Sn3Ge3Si2 (P3m1)

The starting structure is that of Ge (P6_3/mmc), with 3/8 of the Ge replaced by Sn and 1/4 of the Ge replaced by Si in one ordered arrangement.

We optimised the atoms and lattice with plane-wave PBE in VASP, keeping the symmetry. We then ran the hybrid HSE06 (VASP) on the result. For comparison we relaxed it with the machine-learned potential PET-OMat-S and PBEsol (GPAW).

Computing times, on virtual CPUs of a shared server
Method | k-points | One run
PBE (VASP) | 7×7×2 | not given
PBEsol (GPAW) | 7×7×2 | 88 s on 2 CPUs
r2SCAN (VASP) | 7×7×2 | not given
HSE06 (VASP) | 4×4×1 | not given
PET-OMat-S | n/a | under 1 s on 1 CPU
One run is the wall time to compute the 8-atom cell from scratch, at fixed geometry with those k-points, plus any analysis of its bands, orbitals and charges, which differs between methods.

The HSE06 k-mesh misses a band edge, which was reached by a step of 0.23 eV along the PBE bands. A review of the runs doubts the band gap from HSE06 (VASP), as the k-points may have missed a band edge, or a crossing of bands.

Band gap (eV): PBE gives 0.00, HSE06 gives 0.32, PBEsol gives 0.00
Formation energy (eV/atom): PBE gives 0.143, PET-OMat-S gives 0.137, PBEsol gives 0.130
Volume per atom (Å³): PBE gives 27.29, PET-OMat-S gives 27.30, PBEsol gives 26.15
Bulk modulus (GPa): PBE gives 50, PET-OMat-S gives 49
Highest TO phonon at Γ (cm⁻¹): PBE gives 364, PET-OMat-S gives 358

It has no band gap in PBE.

At 0 K, PBE finds no imaginary vibration at the zone centre. In PBE it is unstable against its elements.

data_Sn3Ge3Si2
_symmetry_space_group_name_H-M 'P3m1'
_symmetry_Int_Tables_number 156
_cell_length_a 4.222
_cell_length_b 4.222
_cell_length_c 14.14
_cell_angle_alpha 90
_cell_angle_beta 90
_cell_angle_gamma 120
loop_
_atom_site_label
_atom_site_fract_x
_atom_site_fract_y
_atom_site_fract_z
Si1 0 0 0.0907
Si2 0.6667 0.3333 0.8685
Ge1 0 0 0.9188
Ge2 0.3333 0.6667 0.3199
Ge3 0.3333 0.6667 0.1412
Sn1 0 0 0.3891
Sn2 0 0 0.5894
Sn3 0.6667 0.3333 0.6823